Hexagonal PdCo2SiGe2 from first principles

This crystal was derived from PdCo2NiGe2 (P-6m2; itself made from Co2Ge by substitution) by replacing Ni by Si.

Method
We optimised the atoms and lattice with plane-wave r2SCAN in our DFT code, keeping the symmetry. For comparison we relaxed it with the hybrid HSE06 (our DFT code), PBEsol (our DFT code) and the machine-learned potential SevenNet-0.

Computing times, on virtual CPUs of a shared Intel Xeon server
Method | k-points | One run
r2SCAN (our DFT code) | 10×10×7 | 2.2 min on 1 CPU
PBEsol (our DFT code) | 10×10×7 | 1.8 min on 1 CPU
v2-sregTM (VASP) | 10×10×7 | not given
r2SCAN+rVV10 (our DFT code) | 10×10×7 | 53 s on 1 CPU
HSE06 (our DFT code) | 8×8×6 | 2.1 min on 4 CPUs
RPA@PBEsol (VASP) | n/a | not given
SevenNet-0 | n/a | under 1 s on 1 CPU
One run is the wall time to compute the 6-atom cell from scratch, at fixed geometry with those k-points, plus any analysis of its bands, orbitals and charges, which differs between methods. The RPA's time for a cell covers about twenty starts of its program, on the primitive cell and several k-meshes, which count as one run.

A machine-learned potential finds that this structure, once disturbed, distorts and gains at least 327 meV per atom. The properties listed below are for a state with no moment on Co. HSE06 tends to make a metal's bands too wide and its moments too large, so a GGA is often nearer to measurement. The density of states is a broadened average over interpolated bands, and can be 20% or more from the value at the Fermi level itself. A review of the runs doubts the formation energy and density of states from r2SCAN (our DFT code), r2SCAN+rVV10 (our DFT code), HSE06 (our DFT code) and v2-sregTM (VASP), as a missing or small moment may come from starting with too little spin, or none.

Structure
The crystal is hexagonal (P-6m2). Its primitive cell in extended XYZ format, in Å:
6
Lattice="4.1518 0 0 -2.0759 3.5955 0 0 0 5.295" pbc="T T T"
Co 0 0 1.208
Co 0 0 4.087
Si 2.076 1.199 0
Ge 0 2.397 0
Ge 2.076 1.199 2.648
Pd 0 2.397 2.648

Properties
Property | r2SCAN | HSE06 | PBEsol | SevenNet-0
Formation energy (eV/atom) | 0.344 | 0.440 | 0.108 | 0.033
Volume per atom (Å³) | 13.17 | 13.01 | 13.06 | 13.91
Density of states at E_F (states/eV per atom) | 0.80 | 0.56 | 0.85 | n/a

It has no band gap in r2SCAN, and the states at the Fermi level are mainly Co d. It has none in HSE06 either.

Stability
At 0 K, SevenNet-0 finds it unstable, with imaginary vibration at the zone centre (down to 154i cm⁻¹). In r2SCAN it is unstable against its elements. The RPA's numerical error is about 5 meV per atom in a crystal with a clear gap and 15 in one without (40 in a magnetic metal), or at times three times that, so it doesn't resolve smaller differences. Its formation energies count from magnetic elements whose own energies can be 0.1 to 0.2 eV per atom off. In RPA@PBEsol (VASP), at the r2SCAN geometry and so with some strain energy, this crystal's formation energy from the elements is 0.197 eV/atom.